Crystal record: K2TaNb5O16 (P1)

This crystal was modelled from LiTa3O8 (C2/c) by replacing 83.3% of the Ta by Nb in an ordered pattern, then replacing Li by K. The last r2SCAN run on this cell left a force of 0.08 eV/Å, so it isn't at rest in the electronic state that this run found.

Method
The geometry is from r2SCAN (our DFT code, 500 eV cutoff). Single-point runs followed with the hybrid HSE06 (our DFT code). Values from the machine-learned potential SevenNet-0 follow a separate relaxation.

Computing times, on virtual CPUs of a shared AMD EPYC server
Method | k-points | One run
r2SCAN (our DFT code) | 3×3×4 | 96 s on 1 CPU
HSE06 (our DFT code) | 2×2×2 | 86 s on 1 CPU
r2SCANh (our DFT code) | 2×2×2 | 77 s on 2 CPUs
HSE06+BSE (VASP) | 3×3×5 | not given
SevenNet-0 | n/a | under 1 s on 1 CPU
One run is the wall time to compute the 24-atom cell from scratch, at fixed geometry with those k-points, plus any analysis of its bands, orbitals and charges, which differs between methods. The time of a method with +BSE in its name includes its semilocal bands and screening, but not the run whose gap it borrows.

Structure
The crystal is triclinic (P1). Its primitive cell in POSCAR format:
K2TaNb5O16
1.0
5.0036 -6.0687 -0.0456
4.9318 6.0106 -0.0596
-0.1403 -0.0057 5.2868
K O Nb Ta
2 16 5 1
Direct
0.8642 0.1354 0.7486
0.1361 0.8648 0.2516
0.9306 0.3341 0.157
0.0704 0.6669 0.8426
0.6692 0.0668 0.3393
0.3306 0.9322 0.6589
0.7786 0.4379 0.5778
0.2202 0.5622 0.424
0.558 0.2207 0.9274
0.4424 0.7805 0.0702
0.6936 0.5499 0.0903
0.3055 0.4522 0.913
0.4536 0.306 0.419
0.5462 0.6955 0.5782
0.1422 0.1977 0.5055
0.8574 0.8011 0.493
0.8073 0.8578 0.9919
0.1933 0.1416 0.0063
0.3351 0.6681 0.7489
0.6647 0.3308 0.2534
0.1613 0.3486 0.2333
0.8393 0.652 0.7687
0.3462 0.1668 0.7372
0.6542 0.8303 0.2639

Properties
Method | Band gap (eV) | Formation energy (eV/atom) | Volume per atom (Å³) | Mean static permittivity
r2SCAN | 3.31 | −2.853 | 13.21 | 21.3
HSE06 | 4.33 | n/a | n/a | n/a
SevenNet-0 | n/a | −2.576 | 13.75 | n/a

In r2SCAN the gap is indirect; the valence edge is mainly O p; the conduction edge is mainly Nb d. Excitons were added by the Bethe-Salpeter equation (HSE06+BSE, in VASP), on r2SCAN bands moved rigidly to the gap of HSE06. In tests, such excitons' binding energies lay 10 to 90% above those of published calculations. The ions are held still. In a polar crystal their screening weakens the real binding, at times severalfold if it is well under 1 eV. The equation's k-mesh and limited bands can put its refractive index 5% off, or 10% near the absorption edge. HSE06's gap is often 1 to 3 eV too narrow in a wide-gap crystal, and about 1 eV in a thin film, which puts the excitons too low by as much, and an index up to 15% too high. In HSE06+BSE, the lowest direct exciton's binding energy is 0.80 eV and the mean refractive index at 589 nm is 2.30. The binding energy counts from the smallest direct gap, and that exciton is dark or weak.

Stability
At 0 K, r2SCAN finds no imaginary vibration at the zone centre.